Relaxed structures: Mg9Si5

In Mg9Si5, one Si atom in 10 (site 3 of 3) was replaced by Mn, Pt or Au. All runs used one cell of 28 atoms, in which the atoms and the lattice relaxed.

Mn substituting for Si (site 3 of 3) in Mg9Si5 (P63/m), 1 in 10, spin-polarized, relaxed in r2SCAN:
28
Lattice="7.2809 0 0 -3.6404 6.3054 0 0 0 11.8924" pbc="T T T"
Mg 0.857 2.488 0.933
Mg -1.914 4.319 0.933
Mg 1.057 5.804 0.933
Si 3.64 2.102 0.984
Si 0 0 1.39
Si 0 4.204 2.94
Mg 2.315 0.452 3.018
Mg 5.732 1.779 3.018
Mg 2.874 4.075 3.018
Si 0 0 4.661
Si 3.64 2.102 4.807
Mg 0.824 2.528 5.081
Mg -1.863 4.328 5.081
Mg 1.039 5.755 5.081
Mg 2.661 0.569 6.879
Mg 5.458 2.02 6.879
Mg 2.802 3.717 6.879
Si 0 0 7.059
Mn 0 4.204 7.446
Mg 0.812 1.877 8.923
Si 3.64 2.102 8.895
Mg -2.421 4.664 8.923
Mg 1.609 6.07 8.923
Si 0 4.204 10.481
Si 0 0 10.838
Mg 2.685 0.505 10.829
Mg 5.501 2.073 10.829
Mg 2.735 3.727 10.829

Mn substituting for Si (site 3 of 3) in Mg9Si5 (P63/m), 1 in 10, spin-polarized, relaxed in HSE06:
28
Lattice="7.2946 0 0 -3.6473 6.3173 0 0 0 11.9448" pbc="T T T"
Mg 0.869 2.485 0.95
Mg -1.93 4.322 0.95
Mg 1.061 5.828 0.95
Si 3.647 2.106 0.979
Si 0 0 1.418
Si 0 4.212 2.944
Mg 2.309 0.453 3.027
Mg 5.748 1.773 3.027
Mg 2.885 4.092 3.027
Si 0 0 4.758
Si 3.647 2.106 4.792
Mg 0.853 2.534 5.047
Mg -1.88 4.312 5.047
Mg 1.027 5.789 5.047
Mg 2.637 0.592 6.877
Mg 5.463 1.988 6.877
Mg 2.842 3.737 6.877
Si 0 0 7.158
Mn 0 4.212 7.414
Si 3.647 2.106 8.927
Mg 0.83 1.872 8.999
Mg -2.441 4.662 8.999
Mg 1.611 6.1 8.999
Si 0 4.212 10.568
Si 0 0 10.917
Mg 2.697 0.508 10.884
Mg 5.506 2.082 10.884
Mg 2.739 3.728 10.884

Mn substituting for Si (site 3 of 3) in Mg9Si5 (P63/m), 1 in 10, spin-polarized, relaxed in HISS:
28
Lattice="7.2927 0 0 -3.6464 6.3157 0 0 0 11.9446" pbc="T T T"
Si 3.646 2.105 0.975
Mg 0.875 2.484 0.955
Mg -1.933 4.316 0.955
Mg 1.058 5.831 0.955
Si 0 0 1.402
Si 0 4.21 2.944
Mg 2.298 0.446 3.029
Mg 5.758 1.767 3.029
Mg 2.883 4.103 3.029
Si 0 0 4.787
Si 3.646 2.105 4.785
Mg 0.861 2.532 5.037
Mg -1.884 4.304 5.037
Mg 1.023 5.795 5.037
Mg 2.625 0.604 6.872
Mg 5.457 1.972 6.872
Mg 2.857 3.74 6.872
Si 0 0 7.175
Mn 0 4.21 7.393
Si 3.646 2.105 8.928
Mg 0.834 1.868 9.002
Mg -2.446 4.659 9.002
Mg 1.612 6.104 9.002
Si 0 4.21 10.595
Si 0 0 10.914
Mg 2.698 0.509 10.883
Mg 5.502 2.082 10.883
Mg 2.738 3.724 10.883

Pt substituting for Si (site 3 of 3) in Mg9Si5 (P63/m), 1 in 10, relaxed in r2SCAN:
28
Lattice="7.2178 0 0 -3.6089 6.2508 0 0 0 11.9297" pbc="T T T"
Mg 0.864 2.514 0.999
Mg -1.863 4.246 0.999
Mg 1 5.741 0.999
Si 0 0 1.126
Si 3.609 2.084 1.057
Mg 2.275 0.453 3.017
Mg 5.688 1.744 3.017
Mg 2.864 4.054 3.017
Si 0 4.167 3.03
Si 0 0 4.566
Si 3.609 2.084 4.952
Mg 0.801 2.482 5.139
Mg -1.86 4.316 5.139
Mg 1.059 5.703 5.139
Si 0 0 7.012
Mg 2.678 0.497 7.002
Mg 5.448 2.071 7.002
Mg 2.7 3.683 7.002
Pt 0 4.167 7.133
Mg 0.744 2.124 8.847
Mg -2.142 4.545 8.847
Mg 1.398 5.833 8.847
Si 3.609 2.084 8.975
Si 0 0 10.584
Si 0 4.167 10.805
Mg 2.589 0.517 10.92
Mg 5.476 1.984 10.92
Mg 2.762 3.75 10.92

Pt substituting for Si (site 3 of 3) in Mg9Si5 (P63/m), 1 in 10, relaxed in PBEsol:
28
Lattice="7.2573 0 0 -3.6287 6.285 0 0 0 11.6839" pbc="T T T"
Si 3.629 2.095 1.045
Mg 0.861 2.516 0.957
Mg -1.88 4.281 0.957
Mg 1.019 5.773 0.957
Si 0 0 1.169
Mg 2.268 0.427 2.961
Mg 5.754 1.751 2.961
Mg 2.864 4.108 2.961
Si 0 4.19 2.953
Si 0 0 4.509
Si 3.629 2.095 4.812
Mg 0.801 2.504 5.044
Mg -1.86 4.339 5.044
Mg 1.06 5.726 5.044
Mg 2.665 0.47 6.848
Mg 5.518 2.073 6.848
Mg 2.703 3.742 6.848
Si 0 0 6.94
Pt 0 4.19 7.028
Mg 0.768 2.131 8.655
Mg -2.168 4.554 8.655
Mg 1.399 5.885 8.655
Si 3.629 2.095 8.777
Si 0 0 10.375
Si 0 4.19 10.526
Mg 2.593 0.502 10.682
Mg 5.526 1.994 10.682
Mg 2.767 3.788 10.682

Pt substituting for Si (site 3 of 3) in Mg9Si5 (P63/m), 1 in 10, relaxed in HSE06:
28
Lattice="7.2199 0 0 -3.61 6.2526 0 0 0 11.9361" pbc="T T T"
Mg 0.863 2.509 0.995
Mg -1.869 4.25 0.995
Mg 1.005 5.746 0.995
Si 0 0 1.141
Si 3.61 2.084 1.055
Mg 2.279 0.46 3.017
Mg 5.683 1.744 3.017
Mg 2.869 4.049 3.017
Si 0 4.168 3.022
Si 0 0 4.573
Si 3.61 2.084 4.961
Mg 0.802 2.488 5.129
Mg -1.856 4.314 5.129
Mg 1.054 5.703 5.129
Si 0 0 7.025
Mg 2.679 0.497 7.005
Mg 5.45 2.072 7.005
Mg 2.7 3.684 7.005
Pt 0 4.168 7.15
Mg 0.746 2.108 8.865
Mg -2.157 4.552 8.865
Mg 1.411 5.845 8.865
Si 3.61 2.084 8.975
Si 0 0 10.606
Si 0 4.168 10.793
Mg 2.595 0.519 10.924
Mg 5.473 1.988 10.924
Mg 2.762 3.746 10.924

Pt substituting for Si (site 3 of 3) in Mg9Si5 (P63/m), 1 in 10, relaxed in HISS:
28
Lattice="7.207 0 0 -3.6035 6.2415 0 0 0 11.9443" pbc="T T T"
Si 3.604 2.08 1.05
Mg 0.862 2.505 0.994
Mg -1.865 4.242 0.994
Mg 1.003 5.736 0.994
Si 0 0 1.137
Mg 2.273 0.459 3.019
Mg 5.673 1.739 3.019
Mg 2.865 4.043 3.019
Si 0 4.161 3.019
Si 0 0 4.584
Si 3.604 2.08 4.968
Mg 0.799 2.485 5.132
Mg -1.851 4.307 5.132
Mg 1.052 5.691 5.132
Si 0 0 7.021
Mg 2.678 0.501 7.01
Mg 5.434 2.069 7.01
Mg 2.698 3.671 7.01
Pt 0 4.161 7.164
Mg 0.745 2.091 8.874
Mg -2.165 4.551 8.874
Mg 1.42 5.841 8.874
Si 3.604 2.08 8.982
Si 0 0 10.625
Si 0 4.161 10.794
Mg 2.594 0.52 10.929
Mg 5.46 1.987 10.929
Mg 2.756 3.735 10.929

Au substituting for Si (site 3 of 3) in Mg9Si5 (P63/m), 1 in 10, relaxed in r2SCAN:
28
Lattice="7.2392 0 0 -3.6196 6.2693 0 0 0 11.9502" pbc="T T T"
Si 3.62 2.09 1.047
Mg 0.87 2.513 1.001
Mg -1.878 4.26 1.001
Mg 1.009 5.766 1.001
Si 0 0 1.186
Mg 2.276 0.45 3.019
Mg 5.712 1.746 3.019
Mg 2.871 4.074 3.019
Si 0 4.18 3.049
Si 0 0 4.624
Si 3.62 2.09 4.916
Mg 0.847 2.467 5.103
Mg -1.907 4.302 5.103
Mg 1.06 5.77 5.103
Mg 2.661 0.532 6.995
Mg 5.448 2.039 6.995
Mg 2.749 3.699 6.995
Si 0 0 7.054
Au 0 4.18 7.123
Mg 0.761 2.085 8.884
Mg -2.194 4.568 8.884
Mg 1.433 5.885 8.884
Si 3.62 2.09 8.989
Si 0 0 10.673
Si 0 4.18 10.835
Mg 2.611 0.518 10.934
Mg 5.486 2.002 10.934
Mg 2.763 3.75 10.934

Au substituting for Si (site 3 of 3) in Mg9Si5 (P63/m), 1 in 10, relaxed in PBEsol:
28
Lattice="7.2644 0 0 -3.6322 6.2911 0 0 0 11.7529" pbc="T T T"
Si 3.632 2.097 1.042
Mg 0.867 2.511 0.971
Mg -1.891 4.285 0.971
Mg 1.024 5.786 0.971
Si 0 0 1.22
Mg 2.269 0.429 2.974
Mg 5.758 1.751 2.974
Mg 2.869 4.111 2.974
Si 0 4.194 2.986
Si 0 0 4.577
Si 3.632 2.097 4.799
Mg 0.846 2.483 5.021
Mg -1.905 4.317 5.021
Mg 1.059 5.782 5.021
Mg 2.646 0.509 6.866
Mg 5.5 2.037 6.866
Mg 2.75 3.745 6.866
Si 0 0 7.003
Au 0 4.194 7.026
Mg 0.776 2.105 8.733
Mg -2.197 4.567 8.733
Mg 1.422 5.911 8.733
Si 3.632 2.097 8.828
Si 0 0 10.5
Si 0 4.194 10.62
Mg 2.61 0.508 10.747
Mg 5.519 2.006 10.747
Mg 2.768 3.777 10.747

Au substituting for Si (site 3 of 3) in Mg9Si5 (P63/m), 1 in 10, relaxed in HSE06:
28
Lattice="7.2523 0 0 -3.6261 6.2807 0 0 0 11.9229" pbc="T T T"
Si 3.626 2.094 1.04
Mg 0.872 2.508 0.992
Mg -1.89 4.272 0.992
Mg 1.018 5.782 0.992
Si 0 0 1.213
Mg 2.282 0.453 3.013
Mg 5.719 1.75 3.013
Mg 2.877 4.078 3.013
Si 0 4.187 3.035
Si 0 0 4.626
Si 3.626 2.094 4.9
Mg 0.853 2.471 5.081
Mg -1.912 4.307 5.081
Mg 1.06 5.784 5.081
Mg 2.661 0.534 6.974
Mg 5.459 2.038 6.974
Mg 2.758 3.709 6.974
Si 0 0 7.057
Au 0 4.187 7.123
Mg 0.77 2.066 8.872
Mg -2.221 4.581 8.872
Mg 1.452 5.914 8.872
Si 3.626 2.094 8.963
Si 0 0 10.672
Si 0 4.187 10.784
Mg 2.62 0.52 10.903
Mg 5.492 2.009 10.903
Mg 2.766 3.752 10.903

Au substituting for Si (site 3 of 3) in Mg9Si5 (P63/m), 1 in 10, relaxed in HISS:
28
Lattice="7.2416 0 0 -3.6208 6.2714 0 0 0 11.9275" pbc="T T T"
Si 3.621 2.09 1.035
Mg 0.872 2.504 0.992
Mg -1.889 4.264 0.992
Mg 1.017 5.775 0.992
Si 0 0 1.205
Mg 2.276 0.453 3.014
Mg 5.711 1.745 3.014
Mg 2.875 4.074 3.014
Si 0 4.181 3.036
Si 0 0 4.635
Si 3.621 2.09 4.906
Mg 0.853 2.466 5.082
Mg -1.912 4.299 5.082
Mg 1.058 5.777 5.082
Mg 2.66 0.54 6.978
Mg 5.444 2.034 6.978
Mg 2.759 3.697 6.978
Si 0 0 7.053
Au 0 4.181 7.13
Mg 0.768 2.05 8.878
Mg -2.229 4.581 8.878
Mg 1.461 5.912 8.878
Si 3.621 2.09 8.967
Si 0 0 10.684
Si 0 4.181 10.787
Mg 2.619 0.521 10.905
Mg 5.481 2.008 10.905
Mg 2.762 3.743 10.905
